Relaxed structures: Cd4SSe3

In Cd4SSe3, one Se atom in 12 (site 1 of 2) was replaced by As, Sb or Te. All runs used one cell of 32 atoms, in which the atoms and the lattice relaxed.

Cd4SSe3 (Pmn21), relaxed in r2SCAN:
{"group": "Pmn2_1", "cell": {"a": 8.59, "b": 7.439, "c": 6.999}, "sites": [["Cd", "2a", 0, 0.1551, 0.0002], ["Cd", "2a", 0, 0.8302, 0.4849], ["Cd", "4b", 0.2437, 0.6706, 0.0009], ["S", "2a", 0, 0.8316, 0.1202], ["Se", "2a", 0, 0.1634, 0.6203], ["Se", "4b", 0.2491, 0.3323, 0.121]]}

Cd4SSe3 (Pmn21), relaxed in PBEsol:
{"group": "Pmn2_1", "cell": {"a": 8.512, "b": 7.372, "c": 6.943}, "sites": [["Cd", "2a", 0, 0.1549, 0.0002], ["Cd", "2a", 0, 0.8303, 0.4845], ["Cd", "4b", 0.2435, 0.6707, 0.0009], ["S", "2a", 0, 0.8316, 0.1204], ["Se", "2a", 0, 0.1635, 0.6204], ["Se", "4b", 0.2491, 0.3323, 0.1211]]}

As substituting for Se (site 1 of 2) in Cd4SSe3 (Pmn21), 1 in 12, relaxed in r2SCAN:
32
Lattice="0 7.3826 7.0425 0 -7.3695 7.0286 8.6065 0.0066 7.0355" pbc="T T T"
Se 0 -1.209 2.651
Cd 0 1.272 3.593
Se 2.141 -2.439 6.145
S 0 1.238 6.144
S 0 -6.106 6.231
Se 4.302 1.213 6.184
Cd 2.116 -4.926 7.046
Cd 2.079 2.412 7.025
Cd 0 6.218 7.033
Cd 4.288 -1.261 7.148
Cd 0 -1.146 7.102
Se 2.167 -4.88 9.704
As 0 -1.199 9.684
S 4.33 -1.241 9.7
Se 2.136 2.416 9.693
Se 6.44 2.496 9.711
S 4.276 6.136 9.707
Cd 4.297 -6.216 10.549
Cd 6.414 -2.441 10.534
Cd 2.172 -2.33 10.547
Cd 2.193 4.935 10.541
Cd 4.309 1.16 10.556
Cd 6.434 5.047 10.554
Cd 0 1.198 10.734
Se 2.159 -2.443 13.224
Se 6.466 -2.433 13.18
Se 4.304 1.22 13.219
Se 6.448 4.933 13.231
Cd 6.491 -4.919 14.081
Cd 6.527 2.418 14.06
Cd 4.318 -1.254 14.183
Se 6.471 2.422 16.728

As substituting for Se (site 1 of 2) in Cd4SSe3 (Pmn21), 1 in 12, relaxed in PBEsol:
32
Lattice="0 7.3169 6.9757 0 -7.3136 6.9722 8.5258 0.0016 6.9739" pbc="T T T"
Se 0 -1.201 2.627
Cd 0 1.259 3.56
Se 2.117 -2.423 6.095
S 0 1.228 6.087
Se 4.261 1.198 6.129
S 0 -6.061 6.174
Cd 2.093 -4.891 6.986
Cd 0 -1.13 7.039
Cd 2.058 2.389 6.967
Cd 0 6.166 6.963
Cd 4.247 -1.254 7.09
Se 2.15 -4.853 9.621
As 0 -1.197 9.6
S 4.283 -1.24 9.617
Se 2.117 2.397 9.609
Se 6.376 2.462 9.623
S 4.243 6.075 9.619
Cd 6.349 -2.422 10.444
Cd 2.176 4.894 10.446
Cd 4.261 -6.177 10.46
Cd 2.148 -2.328 10.456
Cd 4.265 1.138 10.462
Cd 6.378 4.988 10.458
Cd 0 1.179 10.63
Se 2.139 -2.433 13.109
Se 6.409 -2.421 13.069
Se 4.265 1.2 13.103
Se 6.387 4.882 13.111
Cd 6.467 2.391 13.941
Cd 6.433 -4.89 13.96
Cd 4.278 -1.253 14.064
Se 6.409 2.398 16.583

Sb substituting for Se (site 1 of 2) in Cd4SSe3 (Pmn21), 1 in 12, spin-polarized, relaxed in r2SCAN:
32
Lattice="0 7.3867 7.0833 0 -7.3741 7.0699 8.6673 0.0063 7.0766" pbc="T T T"
Se 0 -1.2 2.659
Cd 0 1.299 3.582
Se 2.188 -2.464 6.12
S 0 1.248 6.137
Se 4.334 1.213 6.225
S 0 -6.089 6.352
Cd 0 -1.187 6.953
Cd 2.156 -4.915 7.118
Cd 2.088 2.384 7.056
Cd 0 6.209 7.073
Cd 4.297 -1.262 7.187
Sb 0 -1.221 9.708
S 4.415 -1.227 9.739
Se 2.15 2.382 9.739
S 4.253 6.154 9.745
Se 2.2 -4.869 9.776
Se 6.468 2.511 9.782
Cd 6.479 -2.461 10.542
Cd 2.188 4.919 10.549
Cd 4.321 -6.222 10.629
Cd 4.347 1.159 10.636
Cd 2.34 -2.34 10.692
Cd 6.328 5.041 10.698
Cd 0 1.365 10.924
Se 6.479 -2.457 13.197
Se 4.333 1.22 13.301
Se 2.184 -2.453 13.351
Se 6.483 4.927 13.358
Cd 6.58 2.39 14.132
Cd 6.511 -4.909 14.194
Cd 4.371 -1.256 14.264
Se 6.518 2.389 16.816

Sb substituting for Se (site 1 of 2) in Cd4SSe3 (Pmn21), 1 in 12, spin-polarized, relaxed in PBEsol:
32
Lattice="0 7.3273 7.0217 0 -7.3154 7.0089 8.5791 0.006 7.0153" pbc="T T T"
Se 0 -1.193 2.631
Cd 0 1.282 3.553
Se 2.161 -2.437 6.074
S 0 1.244 6.084
Se 4.289 1.206 6.17
S 0 -6.035 6.288
Cd 0 -1.161 6.906
Cd 2.065 2.37 7.001
Cd 0 6.171 7.004
Cd 2.131 -4.874 7.05
Cd 4.254 -1.247 7.13
Sb 0 -1.2 9.632
Se 2.179 -4.844 9.686
S 4.353 -1.223 9.658
Se 2.13 2.374 9.657
Se 6.4 2.477 9.693
S 4.226 6.098 9.664
Cd 4.286 -6.18 10.536
Cd 6.407 -2.435 10.457
Cd 4.293 1.142 10.542
Cd 2.172 4.886 10.463
Cd 2.299 -2.344 10.594
Cd 6.28 4.977 10.6
Cd 0 1.326 10.814
Se 6.418 -2.431 13.089
Se 2.163 -2.432 13.232
Se 4.29 1.212 13.185
Se 6.416 4.889 13.239
Cd 6.514 2.376 14.016
Cd 6.448 -4.868 14.065
Cd 4.325 -1.241 14.145
Se 6.45 2.38 16.672

Te substituting for Se (site 1 of 2) in Cd4SSe3 (Pmn21), 1 in 12, relaxed in r2SCAN:
32
Lattice="0 7.4688 7.0316 0 -7.4698 7.0325 8.6237 -0.0005 7.032" pbc="T T T"
Se 0 -1.201 2.648
Cd 0 1.293 3.584
Se 2.166 -2.492 6.134
S 0 1.279 6.14
S 0 -6.181 6.234
Se 4.312 1.216 6.195
Cd 0 -1.16 6.887
Cd 2.118 -4.991 7.04
Cd 2.096 2.44 7.034
Cd 0 6.317 7.005
Cd 4.291 -1.267 7.145
Se 2.2 -5.019 9.701
S 4.321 -1.256 9.699
Te 0 -1.229 9.697
Se 2.172 2.501 9.697
Se 6.423 2.45 9.701
S 4.302 6.213 9.699
Cd 6.423 -2.443 10.503
Cd 2.201 5.026 10.502
Cd 4.34 -6.33 10.566
Cd 2.311 -2.531 10.608
Cd 4.283 1.139 10.566
Cd 6.312 4.938 10.608
Cd 0 1.382 10.717
Se 6.458 -2.492 13.166
Se 4.311 1.216 13.227
Se 2.165 -2.494 13.26
Se 6.459 4.975 13.259
Cd 6.506 -4.992 14.072
Cd 6.528 2.44 14.066
Cd 4.333 -1.267 14.177
Se 6.451 2.501 16.729

Te substituting for Se (site 1 of 2) in Cd4SSe3 (Pmn21), 1 in 12, relaxed in PBEsol:
32
Lattice="0 7.4002 6.9726 0 -7.401 6.9735 8.5458 -0.0004 6.9731" pbc="T T T"
Se 0 -1.191 2.623
Cd 0 1.279 3.557
Se 2.146 -2.468 6.082
Se 4.274 1.207 6.143
S 0 1.267 6.089
S 0 -6.124 6.181
Cd 0 -1.146 6.833
Cd 0 6.261 6.944
Cd 2.096 -4.945 6.981
Cd 2.075 2.417 6.975
Cd 4.252 -1.254 7.087
Se 2.18 -4.973 9.619
Te 0 -1.218 9.616
S 4.282 -1.245 9.617
Se 6.366 2.428 9.619
Se 2.152 2.477 9.615
S 4.264 6.156 9.617
Cd 6.363 -2.421 10.415
Cd 2.183 4.98 10.415
Cd 4.301 -6.274 10.478
Cd 2.291 -2.507 10.518
Cd 4.245 1.127 10.477
Cd 6.255 4.894 10.518
Cd 0 1.366 10.629
Se 2.145 -2.471 13.147
Se 6.4 -2.468 13.055
Se 4.272 1.206 13.116
Se 6.401 4.93 13.147
Cd 6.47 2.417 13.948
Cd 6.45 -4.946 13.954
Cd 4.293 -1.254 14.06
Se 6.393 2.476 16.588
